Relaxed structures: CuIn5O8

One point defect at a time was put into CuIn5O8: O vacancy (next to 4 In); In vacancy (4-fold site); In vacancy (6-fold site). The perfect cell has 28 atoms. Its lattice was held, and the atoms relaxed.

CuIn5O8 (F-43m), relaxed in PBE (GPAW):
{"group": "F-43m", "cell": {"a": 9.176}, "sites": [["Cu", "4b", 0, 0, 0.5], ["In", "4d", 0.25, 0.25, 0.75], ["In", "16e", 0.1275, 0.1275, 0.1275], ["O", "16e", 0.1156, 0.1156, 0.8844], ["O", "16e", 0.1336, 0.1336, 0.3664]]}

CuIn5O8 (F-43m), relaxed in RPBE (SIESTA):
{"group": "F-43m", "cell": {"a": 9.336}, "sites": [["Cu", "4b", 0, 0, 0.5], ["In", "4c", 0.25, 0.25, 0.25], ["In", "16e", 0.1277, 0.1277, 0.8723], ["O", "16e", 0.1152, 0.1152, 0.1152], ["O", "16e", 0.1337, 0.1337, 0.6337]]}

A neutral O vacancy (next to 4 In) in CuIn5O8 (F-43m), 28-atom cell, relaxed in PBE (GPAW):
27
Lattice="4.5881 0 4.5881 4.5881 0 -4.5881 0 9.1761 0" pbc="T T T"
O 5.628 1.038 -3.525
O 3.503 8.086 -3.503
In 3.421 1.149 -3.421
O 3.371 3.354 -3.371
In 5.739 8.019 -3.394
In 2.268 6.875 -2.268
O 3.345 1.235 -1.214
O 1.249 3.384 -1.249
In 3.445 3.41 -1.214
In 5.766 5.737 -1.178
O 5.793 7.916 -1.205
In 7.982 8.019 -1.151
In 1.146 1.172 -1.146
O 8.113 1.038 -1.04
O 5.611 3.534 -1.023
O 3.515 5.627 -1.042
O 1.048 8.101 -1.048
Cu 4.541 0.037 0.047
Cu 0.01 4.564 -0.01
In 5.802 3.41 1.144
O 5.63 5.627 1.073
O 5.802 1.235 1.243
O 1.242 5.802 1.216
In 3.424 5.802 1.164
O 3.35 7.954 1.238
In 2.471 2.421 2.117
O 3.372 5.802 3.346

A neutral O vacancy (next to 4 In) in CuIn5O8 (F-43m), 28-atom cell, relaxed in RPBE (SIESTA):
27
Lattice="4.668 0 4.668 4.668 0 -4.668 0 9.336 0" pbc="T T T"
O 5.715 1.045 -3.593
O 3.565 8.226 -3.565
In 3.478 1.166 -3.478
In 5.839 8.159 -3.453
O 3.437 3.412 -3.437
In 2.305 6.993 -2.305
O 1.27 3.443 -1.27
In 1.163 1.191 -1.163
O 3.398 1.26 -1.232
In 3.502 3.469 -1.245
In 5.866 5.836 -1.198
O 5.894 8.05 -1.226
In 8.121 8.159 -1.171
O 3.578 5.719 -1.052
O 1.062 8.241 -1.062
O 8.261 1.045 -1.047
O 5.692 3.605 -1.024
Cu 4.645 0.026 0.023
Cu 0.018 4.658 -0.018
O 5.72 5.719 1.09
In 5.913 3.469 1.166
O 1.265 5.903 1.241
In 3.484 5.92 1.184
O 5.9 1.26 1.27
O 3.407 8.104 1.261
In 2.52 2.466 2.148
O 3.427 5.903 3.403

A neutral In vacancy (4-fold site) in CuIn5O8 (F-43m), 28-atom cell, relaxed in PBE (GPAW):
{"group": "P-4m2", "cell": {"a": 6.489, "c": 9.176}, "sites": [["Cu", "2g", 0, 0.5, 0.7546], ["In", "1c", 0.5, 0.5, 0.5], ["In", "4j", 0, 0.2476, 0.3736], ["In", "4k", 0.2461, 0.5, 0.1235], ["O", "4j", 0, 0.2396, 0.6147], ["O", "4j", 0, 0.2835, 0.1457], ["O", "4k", 0.2354, 0.5, 0.3712], ["O", "4k", 0.2672, 0.5, 0.8789]]}

A neutral In vacancy (4-fold site) in CuIn5O8 (F-43m), 28-atom cell, relaxed in RPBE (SIESTA):
{"group": "P-4m2", "cell": {"a": 6.602, "c": 9.336}, "sites": [["Cu", "2g", 0, 0.5, 0.7552], ["In", "1c", 0.5, 0.5, 0.5], ["In", "4j", 0, 0.2474, 0.3739], ["In", "4k", 0.2471, 0.5, 0.1235], ["O", "4j", 0, 0.238, 0.6146], ["O", "4j", 0, 0.284, 0.1454], ["O", "4k", 0.2348, 0.5, 0.3708], ["O", "4k", 0.2685, 0.5, 0.8798]]}

A neutral In vacancy (6-fold site) in CuIn5O8 (F-43m), 28-atom cell, relaxed in PBE (GPAW):
27
Lattice="4.5881 0 4.5881 4.5881 0 -4.5881 0 9.1761 0" pbc="T T T"
Cu 4.452 4.771 -4.452
In 3.5 1.187 -3.5
O 3.459 3.397 -3.459
O 3.439 8.084 -3.439
In 5.618 7.891 -3.26
In 2.162 6.833 -2.162
O 1.367 3.206 -1.367
O 3.403 1.171 -1.327
In 1.196 1.076 -1.196
In 3.509 3.545 -1.231
O 5.726 8.333 -1.138
O 5.61 3.162 -1.022
O 3.406 5.644 -1.024
In 7.848 7.891 -1.03
O 0.966 8.108 -0.966
Cu 4.847 0.581 -0.259
O 1.09 1.038 1.013
O 3.554 3.473 1.034
O 1.189 5.748 1.02
In 5.819 3.545 1.079
In 3.444 5.747 1.144
O 5.915 1.171 1.185
O 5.612 5.644 1.182
O 3.158 7.841 1.43
In 2.335 2.245 2.253
O 3.568 5.748 3.399
O 3.575 1.038 3.498

A neutral In vacancy (6-fold site) in CuIn5O8 (F-43m), 28-atom cell, relaxed in RPBE (SIESTA):
27
Lattice="4.668 0 4.668 4.668 0 -4.668 0 9.336 0" pbc="T T T"
In 3.558 1.234 -3.558
O 3.506 3.472 -3.506
O 3.48 8.237 -3.48
In 5.686 7.994 -3.295
In 2.179 6.94 -2.179
O 3.429 1.294 -1.364
O 1.292 3.336 -1.292
In 3.533 3.614 -1.262
In 1.21 1.095 -1.21
O 5.811 8.521 -1.143
O 5.649 2.958 -0.981
O 3.495 5.746 -1.041
In 7.963 7.994 -1.018
O 0.968 8.244 -0.968
Cu 5.09 0.847 -0.422
Cu 0.035 4.712 -0.035
O 1.102 1.037 1.026
O 3.62 3.544 1.048
O 1.206 5.811 1.033
In 5.93 3.614 1.135
O 6.032 1.294 1.239
O 5.709 5.746 1.173
In 3.485 5.845 1.183
O 3.176 7.957 1.492
In 2.415 2.241 2.253
O 3.635 5.811 3.462
O 3.642 1.037 3.566
